Relaxed structures: RbKSr2I6

One point defect at a time was put into RbKSr2I6: Sr vacancy (site 2 of 2); Cu interstitial; Ar interstitial. The perfect cell has 30 atoms. Its lattice was held, and the atoms relaxed.

RbKSr2I6 (R3), relaxed in PBEsol (our DFT code):
{"group": "R3", "cell": {"a": 8.646, "c": 21.945}, "sites": [["I", "9b", 0.0585, 0.3482, 0.7886], ["I", "9b", 0.074, 0.7248, 0.2881], ["K", "3a", 0, 0, 0.5059], ["Rb", "3a", 0, 0, 0.9991], ["Sr", "3a", 0, 0, 0.2121], ["Sr", "3a", 0, 0, 0.7146]]}

RbKSr2I6 (R3), relaxed in PBEsol+D3(BJ) (SIESTA) (doubtful: it relaxed to a cell whose proportions differ from the given one's by over 8%):
{"group": "R3", "cell": {"a": 8.663, "c": 20.308}, "sites": [["I", "9b", 0.0236, 0.3906, 0.5448], ["I", "9b", 0.0239, 0.6186, 0.0443], ["K", "3a", 0, 0, 0.5018], ["Rb", "3a", 0, 0, 0.0101], ["Sr", "3a", 0, 0, 0.278], ["Sr", "3a", 0, 0, 0.7811]]}

A neutral Sr vacancy (site 2 of 2) in RbKSr2I6 (R3), 30-atom cell, spin-polarized, relaxed in PBEsol (our DFT code):
29
Lattice="-4.3231 -7.4878 0 4.3231 -7.4878 0 0 0 21.945" pbc="T T T"
Rb 0 0 0.688
Sr 0 -4.992 1.309
K 0 -9.984 2.814
I -1.785 -6.833 3.189
I 2.487 -5.618 3.189
I -0.701 -2.525 3.189
I 0.741 -11.874 5.875
I -2.008 -9.681 5.875
I 1.266 -8.397 5.875
Rb 0 -4.992 5.996
Sr 0 -9.984 8.5
I -1.116 -7.274 9.77
I 2.534 -4.818 9.77
I -1.418 -2.884 9.77
K 0 0 11.141
Sr 0 -4.992 11.825
I 1.81 -7.025 13.633
I -2.666 -5.543 13.633
I 0.856 -2.408 13.633
Rb 0 -9.984 14.726
Sr 0 0 15.698
I -1.012 -12.385 17.406
I 2.586 -9.659 17.406
I -1.574 -7.907 17.406
K 0 -4.992 18.72
Sr 0 -9.984 19.388
I 0.857 -7.472 21.258
I -2.576 -4.494 21.258
I 1.719 -3.01 21.258

A neutral Sr vacancy (site 2 of 2) in RbKSr2I6 (R3), 30-atom cell, spin-polarized, relaxed in PBEsol+D3(BJ) (SIESTA):
29
Lattice="-4.3315 -7.5023 0 4.3315 -7.5023 0 0 0 20.3082" pbc="T T T"
Rb 0 0 0.559
Sr 0 -5.002 1.396
K 0 -10.003 2.499
I -1.885 -6.843 3.105
I 2.538 -5.713 3.105
I -0.652 -2.448 3.105
I 0.865 -11.919 5.38
I -2.092 -9.794 5.38
I 1.227 -8.296 5.38
Rb 0 -5.002 6.008
Sr 0 -10.003 7.854
I -1.127 -7.229 8.94
I 2.492 -4.864 8.94
I -1.365 -2.912 8.94
K 0 0 10.04
Sr 0 -5.002 10.989
I 1.833 -7.133 12.553
I -2.762 -5.524 12.553
I 0.929 -2.348 12.553
Rb 0 -10.003 13.42
Sr 0 0 14.587
I -1.107 -12.365 16.065
I 2.599 -9.781 16.065
I -1.492 -7.864 16.065
K 0 -5.002 17.276
Sr 0 -10.003 17.973
I 0.874 -7.494 19.764
I -2.596 -4.512 19.764
I 1.722 -2.998 19.764

A neutral Ar interstitial in RbKSr2I6 (R3), 30-atom cell, relaxed in PBEsol (our DFT code):
31
Lattice="-4.3231 -7.4878 0 4.3231 -7.4878 0 0 0 21.945" pbc="T T T"
Rb 0 0 0.104
Sr 0 -4.992 0.888
Ar 0 -9.984 0.996
I -1.734 -7.027 2.752
I 2.629 -5.476 2.752
I -0.895 -2.473 2.752
K 0 -9.984 4.063
Sr 0 0 4.67
I 0.825 -12.406 6.437
I -2.51 -9.487 6.437
I 1.685 -8.058 6.437
Rb 0 -4.992 7.274
Sr 0 -9.984 8.455
I -1.01 -7.356 10.004
I 2.552 -4.684 10.004
I -1.543 -2.935 10.004
K 0 0 11.112
Sr 0 -4.992 11.989
I 1.834 -7.045 13.641
I -2.695 -5.554 13.641
I 0.861 -2.377 13.641
Rb 0 -9.984 14.548
Sr 0 0 15.687
I -0.971 -12.333 17.238
I 2.52 -9.65 17.238
I -1.549 -7.968 17.238
K 0 -4.992 18.123
Sr 0 -9.984 19.268
I 1.029 -7.234 20.688
I -2.456 -4.761 20.688
I 1.428 -2.98 20.688
